Relaxed structures: LiCa2AgCl6

In LiCa2AgCl6, every Cl atom was replaced by F, Br or I. Each began in the structure of LiCa2AgCl6, and the atoms and the lattice relaxed within its symmetry.

LiCa2AgCl6 (R3), relaxed in AM05 (VASP):
{"group": "R3", "cell": {"a": 6.761, "c": 18.501}, "sites": [["Ag", "3a", 0, 0, 0.5042], ["Ca", "3a", 0, 0, 0.3065], ["Ca", "3a", 0, 0, 0.8021], ["Cl", "9b", 0.0249, 0.3413, 0.0654], ["Cl", "9b", 0.032, 0.6686, 0.5684], ["Li", "3a", 0, 0, 0.9997]]}

LiCa2AgCl6 (R3), relaxed in r2SCAN+D4 (our DFT code):
{"group": "R3", "cell": {"a": 6.744, "c": 18.45}, "sites": [["Ag", "3a", 0, 0, 0.5031], ["Ca", "3a", 0, 0, 0.307], ["Ca", "3a", 0, 0, 0.802], ["Cl", "9b", 0.0225, 0.336, 0.0653], ["Cl", "9b", 0.0313, 0.6667, 0.569], ["Li", "3a", 0, 0, 0.9991]]}

LiCa2AgCl6 (R3), relaxed in PBEsol+D3(BJ) (SIESTA):
{"group": "R3", "cell": {"a": 6.671, "c": 17.801}, "sites": [["Ag", "3a", 0, 0, 0.5026], ["Ca", "3a", 0, 0, 0.3044], ["Ca", "3a", 0, 0, 0.7978], ["Cl", "9b", 0.0304, 0.3336, 0.0671], ["Cl", "9b", 0.0396, 0.6741, 0.5706], ["Li", "3a", 0, 0, 0.9959]]}

LiCa2AgF6 (R3), relaxed in PBEsol (our DFT code):
{"group": "R3", "cell": {"a": 5.675, "c": 15.049}, "sites": [["Ag", "3a", 0, 0, 0.5245], ["Ca", "3a", 0, 0, 0.3057], ["Ca", "3a", 0, 0, 0.7944], ["F", "9b", 0.0182, 0.3337, 0.0599], ["F", "9b", 0.031, 0.7369, 0.9017], ["Li", "3a", 0, 0, 0.0045]]}

LiCa2AgF6 (R3), relaxed in AM05 (VASP):
{"group": "R3", "cell": {"a": 5.702, "c": 15.212}, "sites": [["Ag", "3a", 0, 0, 0.5262], ["Ca", "3a", 0, 0, 0.3062], ["Ca", "3a", 0, 0, 0.7953], ["F", "9b", 0.016, 0.3348, 0.0592], ["F", "9b", 0.0332, 0.7361, 0.9009], ["Li", "3a", 0, 0, 0.0061]]}

LiCa2AgF6 (R3), relaxed in r2SCAN+D4 (our DFT code):
{"group": "R3", "cell": {"a": 5.686, "c": 14.955}, "sites": [["Ag", "3a", 0, 0, 0.4744], ["Ca", "3a", 0, 0, 0.2066], ["Ca", "3a", 0, 0, 0.6947], ["F", "9b", 0.0209, 0.3348, 0.6065], ["F", "9b", 0.0723, 0.6983, 0.7647], ["Li", "3a", 0, 0, 0.9966]]}

LiCa2AgF6 (R3), relaxed in PBEsol+D3(BJ) (SIESTA):
{"group": "R3", "cell": {"a": 5.671, "c": 14.688}, "sites": [["Ag", "3a", 0, 0, 0.4762], ["Ca", "3a", 0, 0, 0.2088], ["Ca", "3a", 0, 0, 0.6974], ["F", "9b", 0.0019, 0.3586, 0.2718], ["F", "9b", 0.0731, 0.6933, 0.7635], ["Li", "3a", 0, 0, 0.9976]]}

LiCa2AgBr6 (R3), relaxed in PBEsol (our DFT code):
{"group": "R3", "cell": {"a": 7.043, "c": 19.369}, "sites": [["Ag", "3a", 0, 0, 0.4958], ["Br", "9b", 0.0243, 0.3361, 0.0672], ["Br", "9b", 0.0308, 0.6779, 0.5698], ["Ca", "3a", 0, 0, 0.3078], ["Ca", "3a", 0, 0, 0.8047], ["Li", "3a", 0, 0, 0.9948]]}

LiCa2AgBr6 (R3), relaxed in AM05 (VASP):
{"group": "R3", "cell": {"a": 7.121, "c": 19.555}, "sites": [["Ag", "3a", 0, 0, 0.4978], ["Br", "9b", 0.0247, 0.3408, 0.0669], ["Br", "9b", 0.0298, 0.6751, 0.569], ["Ca", "3a", 0, 0, 0.3076], ["Ca", "3a", 0, 0, 0.8047], ["Li", "3a", 0, 0, 0.9962]]}

LiCa2AgBr6 (R3), relaxed in r2SCAN+D4 (our DFT code):
{"group": "R3", "cell": {"a": 7.098, "c": 19.572}, "sites": [["Ag", "3a", 0, 0, 0.5027], ["Br", "9b", 0.0021, 0.3542, 0.2669], ["Br", "9b", 0.006, 0.6945, 0.0973], ["Ca", "3a", 0, 0, 0.1951], ["Ca", "3a", 0, 0, 0.6918], ["Li", "3a", 0, 0, 0.0036]]}

LiCa2AgBr6 (R3), relaxed in PBEsol+D3(BJ) (SIESTA):
{"group": "R3", "cell": {"a": 6.976, "c": 18.922}, "sites": [["Ag", "3a", 0, 0, 0.5059], ["Br", "9b", 0.016, 0.701, 0.0953], ["Br", "9b", 0.0306, 0.338, 0.5985], ["Ca", "3a", 0, 0, 0.1976], ["Ca", "3a", 0, 0, 0.693], ["Li", "3a", 0, 0, 0.0081]]}

LiCa2AgI6 (R3), relaxed in PBEsol (our DFT code):
{"group": "R3", "cell": {"a": 7.559, "c": 20.832}, "sites": [["Ag", "3a", 0, 0, 0.51], ["Ca", "3a", 0, 0, 0.1918], ["Ca", "3a", 0, 0, 0.6904], ["I", "9b", 0.0012, 0.3562, 0.2646], ["I", "9b", 0.0071, 0.6483, 0.7637], ["Li", "3a", 0, 0, 0.0091]]}

LiCa2AgI6 (R3), relaxed in AM05 (VASP):
{"group": "R3", "cell": {"a": 7.649, "c": 21.032}, "sites": [["Ag", "3a", 0, 0, 0.4921], ["Ca", "3a", 0, 0, 0.3092], ["Ca", "3a", 0, 0, 0.8079], ["I", "9b", 0.0244, 0.34, 0.0686], ["I", "9b", 0.0255, 0.6825, 0.5689], ["Li", "3a", 0, 0, 0.9922]]}

LiCa2AgI6 (R3), relaxed in r2SCAN+D4 (our DFT code):
{"group": "R3", "cell": {"a": 7.642, "c": 21.158}, "sites": [["Ag", "3a", 0, 0, 0.5077], ["Ca", "3a", 0, 0, 0.1917], ["Ca", "3a", 0, 0, 0.6901], ["I", "9b", 0.0019, 0.3525, 0.2656], ["I", "9b", 0.0099, 0.6543, 0.7644], ["Li", "3a", 0, 0, 0.0068]]}

LiCa2AgI6 (R3), relaxed in PBEsol+D3(BJ) (SIESTA):
{"group": "R3", "cell": {"a": 7.439, "c": 20.447}, "sites": [["Ag", "3a", 0, 0, 0.5145], ["Ca", "3a", 0, 0, 0.1912], ["Ca", "3a", 0, 0, 0.6891], ["I", "9b", 0.0019, 0.6437, 0.762], ["I", "9b", 0.0281, 0.3428, 0.5974], ["Li", "3a", 0, 0, 0.013]]}

LiCa2AgBr6 (R3), held on the lattice of LiCa2AgCl6, relaxed in r2SCAN (our DFT code):
{"group": "R3", "cell": {"a": 6.774, "c": 18.543}, "sites": [["Ag", "3a", 0, 0, 0.5098], ["Br", "9b", 0.0127, 0.6508, 0.7612], ["Br", "9b", 0.032, 0.3501, 0.5994], ["Ca", "3a", 0, 0, 0.1947], ["Ca", "3a", 0, 0, 0.6897], ["Li", "3a", 0, 0, 0.0101]]}

LiCa2AgBr6 (R3), held on the lattice of LiCa2AgCl6, relaxed in PBEsol (our DFT code):
{"group": "R3", "cell": {"a": 6.696, "c": 18.307}, "sites": [["Ag", "3a", 0, 0, 0.4882], ["Br", "9b", 0.0168, 0.3142, 0.0679], ["Br", "9b", 0.0308, 0.688, 0.5729], ["Ca", "3a", 0, 0, 0.3099], ["Ca", "3a", 0, 0, 0.8052], ["Li", "3a", 0, 0, 0.9884]]}

LiCa2AgBr6 (R3), held on the lattice of LiCa2AgCl6, relaxed in AM05 (VASP):
{"group": "R3", "cell": {"a": 6.761, "c": 18.501}, "sites": [["Ag", "3a", 0, 0, 0.49], ["Br", "9b", 0.0146, 0.3669, 0.7345], ["Br", "9b", 0.0307, 0.6855, 0.5722], ["Ca", "3a", 0, 0, 0.3096], ["Ca", "3a", 0, 0, 0.8048], ["Li", "3a", 0, 0, 0.9895]]}

LiCa2AgBr6 (R3), held on the lattice of LiCa2AgCl6, relaxed in r2SCAN+D4 (our DFT code):
{"group": "R3", "cell": {"a": 6.744, "c": 18.449}, "sites": [["Ag", "3a", 0, 0, 0.4895], ["Br", "9b", 0.0145, 0.3149, 0.0673], ["Br", "9b", 0.0284, 0.6834, 0.5724], ["Ca", "3a", 0, 0, 0.3105], ["Ca", "3a", 0, 0, 0.8054], ["Li", "3a", 0, 0, 0.9894]]}

LiCa2AgBr6 (R3), held on the lattice of LiCa2AgCl6, relaxed in PBEsol+D3(BJ) (SIESTA):
{"group": "R3", "cell": {"a": 6.672, "c": 17.8}, "sites": [["Ag", "3a", 0, 0, 0.5125], ["Br", "9b", 0.0088, 0.6411, 0.7593], ["Br", "9b", 0.0425, 0.3571, 0.5977], ["Ca", "3a", 0, 0, 0.1976], ["Ca", "3a", 0, 0, 0.692], ["Li", "3a", 0, 0, 0.0129]]}
